Relaxed structures: ScPdAuAg

Films of ScPdAuAg with (100) faces were cut to different thicknesses. Each has the bulk's composition, and bare surfaces. The in-plane lattice was held at the bulk's, and all atoms relaxed.

ScPdAuAg (I-4m2), relaxed in r2SCAN+D3(BJ):
{"group": "I-4m2", "cell": {"a": 4.037, "c": 8.177}, "sites": [["Ag", "2b", 0, 0, 0.5], ["Au", "2d", 0, 0.5, 0.75], ["Pd", "2c", 0, 0.5, 0.25], ["Sc", "2a", 0, 0, 0]]}

The (100) surface of ScPdAuAg (I-4m2), 4.0 Å film, relaxed in r2SCAN:
8
Lattice="4.0658 0 0 0 8.2234 0 0 0 15.0105" pbc="T T F"
Ag 2.033 0.334 6.229
Au 0 5.902 6.168
Sc 2.033 3.878 6.638
Pd 0 2.221 7.025
Pd 2.033 6.333 7.985
Sc 0 7.99 8.372
Au 2.033 1.79 8.843
Ag 0 4.446 8.781

The (100) surface of ScPdAuAg (I-4m2), 4.0 Å film, relaxed in PBEsol:
8
Lattice="4.021 0 0 0 8.1836 0 0 0 15.0105" pbc="T T F"
Ag 2.011 0.228 6.28
Au 0 5.981 6.259
Sc 2.011 3.891 6.617
Pd 0 2.175 6.923
Pd 2.011 6.267 8.087
Sc 0 7.983 8.394
Ag 0 4.32 8.73
Au 2.011 1.89 8.751

The (100) surface of ScPdAuAg (I-4m2), 4.0 Å film, relaxed in r2SCAN+D3(BJ):
8
Lattice="4.0368 0 0 0 8.177 0 0 0 15.0105" pbc="T T F"
Ag 2.018 0.279 6.23
Au 0 5.918 6.192
Sc 2.018 3.875 6.605
Pd 0 2.194 6.968
Pd 2.018 6.283 8.042
Sc 0 7.963 8.405
Au 2.018 1.83 8.818
Ag 0 4.367 8.78

The (100) surface of ScPdAuAg (I-4m2), 6.0 Å film, relaxed in r2SCAN:
12
Lattice="4.0658 0 0 0 8.2234 0 0 0 17.021" pbc="T T F"
Ag 2.033 8.222 6.342
Sc 2.033 4.109 6.422
Au 0 6.091 6.476
Pd 0 2.119 6.608
Au 2.033 2.05 8.511
Ag 0 4.147 8.511
Pd 2.033 6.203 8.511
Sc 0 8.191 8.511
Pd 0 2.119 10.413
Au 0 6.091 10.545
Sc 2.033 4.109 10.599
Ag 2.033 8.222 10.679

The (100) surface of ScPdAuAg (I-4m2), 6.0 Å film, relaxed in PBEsol:
12
Lattice="4.021 0 0 0 8.1836 0 0 0 17.021" pbc="T T F"
Ag 2.011 0 6.38
Sc 2.011 4.08 6.449
Au 0 6.093 6.52
Pd 0 2.094 6.631
Au 2.011 2.053 8.511
Ag 0 4.122 8.511
Pd 2.011 6.139 8.511
Sc 0 8.163 8.511
Pd 0 2.094 10.39
Au 0 6.093 10.501
Ag 2.011 0 10.641
Sc 2.011 4.08 10.572

The (100) surface of ScPdAuAg (I-4m2), 6.0 Å film, relaxed in r2SCAN+D3(BJ):
12
Lattice="4.0368 0 0 0 8.177 0 0 0 17.021" pbc="T T F"
Ag 2.018 0.006 6.334
Sc 2.018 4.071 6.404
Au 0 6.061 6.468
Pd 0 2.107 6.597
Au 2.018 2.041 8.511
Ag 0 4.127 8.511
Pd 2.018 6.173 8.511
Sc 0 8.141 8.511
Pd 0 2.107 10.424
Sc 2.018 4.071 10.617
Au 0 6.061 10.553
Ag 2.018 0.006 10.688

The (100) surface of ScPdAuAg (I-4m2), 8.0 Å film, relaxed in r2SCAN:
16
Lattice="4.0658 0 0 0 8.2234 0 0 0 19.0315" pbc="T T F"
Ag 2.033 0.007 6.287
Sc 2.033 4.109 6.427
Au 0 6.052 6.452
Pd 0 2.14 6.581
Sc 0 8.214 8.395
Au 2.033 2.059 8.504
Ag 0 4.13 8.546
Pd 2.033 6.183 8.486
Ag 2.033 0.018 10.486
Pd 0 2.071 10.546
Au 0 6.17 10.528
Sc 2.033 4.103 10.636
Pd 2.033 6.252 12.451
Au 2.033 1.94 12.58
Sc 0 8.221 12.604
Ag 0 4.118 12.745

The (100) surface of ScPdAuAg (I-4m2), 8.0 Å film, relaxed in PBEsol:
16
Lattice="4.021 0 0 0 8.1836 0 0 0 19.0315" pbc="T T F"
Ag 2.011 0.008 6.333
Sc 2.011 4.083 6.472
Au 0 6.067 6.51
Pd 0 2.111 6.617
Sc 0 8.179 8.416
Au 2.011 2.051 8.52
Ag 0 4.104 8.544
Pd 2.011 6.131 8.508
Ag 2.011 0.012 10.488
Pd 0 2.04 10.523
Au 0 6.143 10.511
Sc 2.011 4.087 10.615
Pd 2.011 6.203 12.415
Au 2.011 1.975 12.521
Sc 0 8.175 12.56
Ag 0 4.099 12.698

The (100) surface of ScPdAuAg (I-4m2), 8.0 Å film, relaxed in r2SCAN+D3(BJ):
16
Lattice="4.0368 0 0 0 8.177 0 0 0 19.0315" pbc="T T F"
Ag 2.018 0.01 6.284
Sc 2.018 4.078 6.415
Au 0 6.026 6.45
Pd 0 2.123 6.574
Sc 0 8.165 8.399
Au 2.018 2.048 8.506
Ag 0 4.108 8.541
Pd 2.018 6.151 8.489
Ag 2.018 0.02 10.49
Pd 0 2.062 10.542
Au 0 6.136 10.526
Sc 2.018 4.077 10.632
Pd 2.018 6.211 12.457
Au 2.018 1.937 12.582
Sc 0 8.166 12.617
Ag 0 4.098 12.748
